Relaxed structures: U2OsC2

Biaxial strain was applied to U2OsC2 in the (001) plane. Positive strain is tensile. Indices refer to the conventional cell of the ordered crystal (I4/mmm). The atoms and the rest of the lattice relaxed, so that the only stress is the imposed one.

U2OsC2 (I4/mmm), spin-polarized, relaxed in PBEsol:
{"group": "I4/mmm", "cell": {"a": 3.412, "c": 12.351}, "sites": [["C", "4e", 0, 0, 0.1717], ["Os", "2a", 0, 0, 0], ["U", "4e", 0, 0, 0.3554]]}

U2OsC2 (I4/mmm), spin-polarized, relaxed in LDA:
{"group": "I4/mmm", "cell": {"a": 3.396, "c": 12.274}, "sites": [["C", "4e", 0, 0, 0.172], ["Os", "2a", 0, 0, 0], ["U", "4e", 0, 0, 0.3558]]}

U2OsC2 (I4/mmm), spin-polarized, relaxed in r2SCAN (doubtful):
{"group": "I4/mmm", "cell": {"a": 3.436, "c": 12.706}, "sites": [["C", "4e", 0, 0, 0.1706], ["Os", "2a", 0, 0, 0], ["U", "4e", 0, 0, 0.3543]]}

U2OsC2 (I4/mmm), +1.2% biaxial strain in the (001) plane, spin-polarized, relaxed in PBEsol:
{"group": "I4/mmm", "cell": {"a": 3.453, "c": 12.273}, "sites": [["C", "4e", 0, 0, 0.1716], ["Os", "2a", 0, 0, 0], ["U", "4e", 0, 0, 0.3552]]}

U2OsC2 (I4/mmm), +1.2% biaxial strain in the (001) plane, spin-polarized, relaxed in r2SCAN (doubtful):
{"group": "I4/mmm", "cell": {"a": 3.477, "c": 12.623}, "sites": [["C", "4e", 0, 0, 0.1704], ["Os", "2a", 0, 0, 0], ["U", "4e", 0, 0, 0.354]]}

U2OsC2 (I4/mmm), +2.4% biaxial strain in the (001) plane, spin-polarized, relaxed in PBEsol:
{"group": "I4/mmm", "cell": {"a": 3.494, "c": 12.2}, "sites": [["C", "4e", 0, 0, 0.1715], ["Os", "2a", 0, 0, 0], ["U", "4e", 0, 0, 0.3551]]}

U2OsC2 (I4/mmm), +2.4% biaxial strain in the (001) plane, spin-polarized, relaxed in r2SCAN (doubtful):
{"group": "I4/mmm", "cell": {"a": 3.519, "c": 12.533}, "sites": [["C", "4e", 0, 0, 0.1702], ["Os", "2a", 0, 0, 0], ["U", "4e", 0, 0, 0.3538]]}

U2OsC2 (I4/mmm), +3.6% biaxial strain in the (001) plane, spin-polarized, relaxed in PBEsol:
{"group": "I4/mmm", "cell": {"a": 3.535, "c": 12.129}, "sites": [["C", "4e", 0, 0, 0.1715], ["Os", "2a", 0, 0, 0], ["U", "4e", 0, 0, 0.3552]]}

U2OsC2 (I4/mmm), +3.6% biaxial strain in the (001) plane, spin-polarized, relaxed in LDA:
{"group": "I4/mmm", "cell": {"a": 3.518, "c": 12.045}, "sites": [["C", "4e", 0, 0, 0.1719], ["Os", "2a", 0, 0, 0], ["U", "4e", 0, 0, 0.3557]]}

U2OsC2 (I4/mmm), +3.6% biaxial strain in the (001) plane, spin-polarized, relaxed in r2SCAN (doubtful):
{"group": "I4/mmm", "cell": {"a": 3.56, "c": 12.418}, "sites": [["C", "4e", 0, 0, 0.1701], ["Os", "2a", 0, 0, 0], ["U", "4e", 0, 0, 0.354]]}

U2OsC2 (I4/mmm), +3.6% biaxial strain in the (001) plane, other dimensions held, spin-polarized, relaxed in PBEsol:
{"group": "I4/mmm", "cell": {"a": 3.535, "c": 12.351}, "sites": [["C", "4e", 0, 0, 0.1703], ["Os", "2a", 0, 0, 0], ["U", "4e", 0, 0, 0.354]]}

U2OsC2 (I4/mmm), +3.6% biaxial strain in the (001) plane, other dimensions held, spin-polarized, relaxed in r2SCAN (doubtful):
{"group": "I4/mmm", "cell": {"a": 3.56, "c": 12.705}, "sites": [["C", "4e", 0, 0, 0.1689], ["Os", "2a", 0, 0, 0], ["U", "4e", 0, 0, 0.3527]]}
